Relaxed structures: Bi3Sb3S4Te5

Sheets with different numbers of (010) layers were taken from layered Bi3Sb3S4Te5, stacked as in the bulk. Indices refer to the conventional cell of the ordered crystal (P1). Each sheet stands free in vacuum, and its atoms and in-plane lattice relaxed.

Bi3Sb3S4Te5 (P1), relaxed in rVV10 (our DFT code):
15
Lattice="-0.0006 -4.2755 -0.0005 9.9407 -2.1364 0.1391 1.3603 -2.1363 10.9836" pbc="T T T"
Te 9.858 -2.136 0.166
Te 3.984 -2.135 0.829
Bi 7.906 -4.272 1.615
Sb 2.423 -4.274 2.275
S 6.696 -2.135 3.036
Te 10.245 -4.272 3.79
S 4.016 -4.273 4.353
Bi 8.354 -6.412 5.291
Bi 2.785 -2.144 5.773
S 7.211 -4.275 6.784
Te 10.832 -6.408 7.459
Te 4.844 -6.413 8.115
Sb 8.866 -4.285 8.924
Sb 3.288 -4.273 9.557
S 7.677 -6.403 10.166

Bi3Sb3S4Te5 (P1), relaxed in HSE06+D3 (VASP):
15
Lattice="0.0001 -4.1696 -0.0028 10.1302 -2.085 0.0955 1.3439 -2.0775 10.6984" pbc="T T T"
Te 10.088 -2.081 0.107
Te 3.893 -2.065 0.814
Bi 8.161 -4.141 1.493
Sb 2.359 -4.158 2.203
S 7.004 -2.078 2.907
Te 10.442 -4.165 3.652
S 3.906 -4.146 4.223
Bi 8.598 -6.261 5.113
Bi 2.71 -2.131 5.64
S 7.464 -4.198 6.607
Te 11.018 -6.225 7.249
Te 4.762 -6.249 7.921
Sb 9.04 -4.257 8.632
Sb 3.233 -4.146 9.319
S 7.903 -6.193 9.845

A sheet of Bi3Sb3S4Te5 (P1), 1 layer, relaxed in r2SCAN+D3(BJ) (our DFT code):
15
Lattice="4.1629 -0.0016 0 -2.0772 10.809 0 0 0 20.4246" pbc="T T F"
S 0.001 2.385 6.613
S 2.084 6.161 6.587
S 0.004 9.419 6.605
Bi 2.082 1.123 7.92
Bi 0.002 4.825 7.911
Sb 2.085 8.365 7.882
Te 2.083 3.581 9.954
Te 0 0.001 10.067
Te 0.003 7.227 10.071
Sb 0.001 2.494 12.133
Bi 2.084 5.953 12.058
Sb 0.004 9.67 12.127
S 0.002 4.685 13.45
Te 2.082 1.299 13.854
Te 2.085 8.463 13.864

A sheet of Bi3Sb3S4Te5 (P1), 1 layer, relaxed in rVV10 (our DFT code):
15
Lattice="4.2374 -0.0017 0 -2.1144 10.9949 0 0 0 20.4246" pbc="T T F"
S 0.001 2.425 6.542
S 2.121 6.256 6.527
S 0.004 9.6 6.54
Sb 2.122 8.513 7.838
Bi 2.119 1.146 7.865
Bi 0.002 4.905 7.863
Te 2.12 3.643 9.949
Te 0 0.004 10.063
Te 0.003 7.347 10.073
Bi 2.121 6.051 12.108
Sb 0.001 2.538 12.174
Sb 0.004 9.832 12.17
S 0.002 4.776 13.519
Te 2.119 1.317 13.927
Te 2.122 8.601 13.938

A sheet of Bi3Sb3S4Te5 (P1), 1 layer, relaxed in HSE06+D3 (VASP):
15
Lattice="4.1487 -0.0016 0 -2.0701 10.7597 0 0 0 20.4246" pbc="T T F"
S 0.001 2.382 6.639
S 2.077 6.13 6.599
S 0.004 9.366 6.621
Bi 2.075 1.116 7.932
Bi 0.002 4.801 7.926
Sb 2.078 8.318 7.876
Te 2.076 3.561 9.955
Te 0 0.001 10.066
Te 0.003 7.202 10.075
Bi 2.077 5.928 12.046
Sb 0.001 2.482 12.134
Sb 0.004 9.632 12.118
S 0.002 4.662 13.431
Te 2.075 1.289 13.839
Te 2.078 8.439 13.84

A sheet of Bi3Sb3S4Te5 (P1), 2 layers, relaxed in r2SCAN+D3(BJ) (our DFT code):
30
Lattice="4.1713 -0.0051 0 -2.0905 10.8213 0 0 0 30.3027" pbc="T T F"
S 0.004 2.385 6.536
S 2.113 6.156 6.524
S -0.035 9.416 6.537
Bi 2.076 1.113 7.839
Bi 0.012 4.81 7.84
Sb 2.144 8.357 7.815
Te 2.09 3.568 9.88
Te 0.001 0.011 9.985
Te -0.011 7.216 10.006
Bi 2.116 5.936 11.994
Sb -0.008 9.663 12.014
Sb 0 2.495 12.077
S -0.012 4.689 13.405
Te 2.082 8.462 13.743
Te 2.081 1.278 13.778
S 2.079 3.761 16.543
S -0.003 7.499 16.563
S 2.07 10.787 16.591
Bi -0.01 2.503 17.857
Bi 2.078 6.17 17.865
Sb 0.001 9.728 17.877
Te -0.008 4.935 19.913
Te 2.077 1.355 19.994
Te 2.074 8.583 20.031
Bi -0.003 7.306 22.017
Sb -0.009 0.214 22.065
Sb 2.076 3.844 22.078
S 2.071 6.035 23.398
Te -0.011 2.653 23.799
Te -0.015 9.832 23.802

A sheet of Bi3Sb3S4Te5 (P1), 2 layers, relaxed in rVV10 (our DFT code):
30
Lattice="4.2523 -0.0039 0 -2.1275 11.0301 0 0 0 30.3027" pbc="T T F"
S 0.004 2.45 6.504
S 2.137 6.285 6.506
S -0.01 9.624 6.519
Bi 2.126 1.157 7.82
Bi 0.006 4.916 7.83
Sb 2.147 8.539 7.809
Te 2.128 3.65 9.91
Te 0.001 0.039 10.016
Te -0.003 7.36 10.051
Bi 2.141 6.056 12.078
Sb 0.002 9.857 12.085
Sb 0.002 2.564 12.167
S -0.003 4.806 13.524
Te 2.126 8.627 13.844
Te 2.125 1.31 13.894
S 2.123 3.826 16.419
S -0.002 7.606 16.456
S 2.12 11.011 16.487
Bi -0.008 2.557 17.771
Bi 2.121 6.271 17.777
Sb -0.003 9.91 17.813
Te 2.122 1.368 19.944
Te -0.004 5.018 19.875
Te 2.121 8.727 19.996
Bi -0.002 7.425 22.034
Sb -0.007 0.195 22.069
Sb 2.121 3.903 22.079
S 2.12 6.143 23.426
Te -0.005 2.68 23.827
Te -0.008 9.999 23.835

A sheet of Bi3Sb3S4Te5 (P1), 2 layers, relaxed in HSE06+D3 (VASP):
30
Lattice="4.1576 -0.0037 0 -2.0801 10.763 0 0 0 30.3027" pbc="T T F"
S 0.002 2.366 6.512
S 2.119 6.109 6.486
S -0.048 9.352 6.499
Bi 2.055 1.09 7.803
Bi 0.011 4.769 7.804
Sb 2.162 8.293 7.762
Te 2.086 3.539 9.834
Te 0 0 9.94
Te -0.019 7.183 9.958
Bi 2.126 5.903 11.931
Sb -0.002 2.472 12.022
Sb -0.014 9.613 11.968
S -0.018 4.657 13.327
Te 2.073 1.27 13.712
Te 2.079 8.425 13.682
S 2.072 3.743 16.626
S 0.004 7.472 16.616
S 2.063 10.726 16.649
Bi -0.012 2.486 17.925
Bi 2.073 6.144 17.924
Sb 0.015 9.674 17.911
Te -0.005 4.916 19.96
Te 2.071 1.355 20.052
Te 2.068 8.553 20.08
Sb -0.009 0.228 22.11
Sb 2.072 3.833 22.128
Bi 0.008 7.28 22.052
S 2.066 6.014 23.428
Te -0.008 2.646 23.833
Te -0.01 9.801 23.833
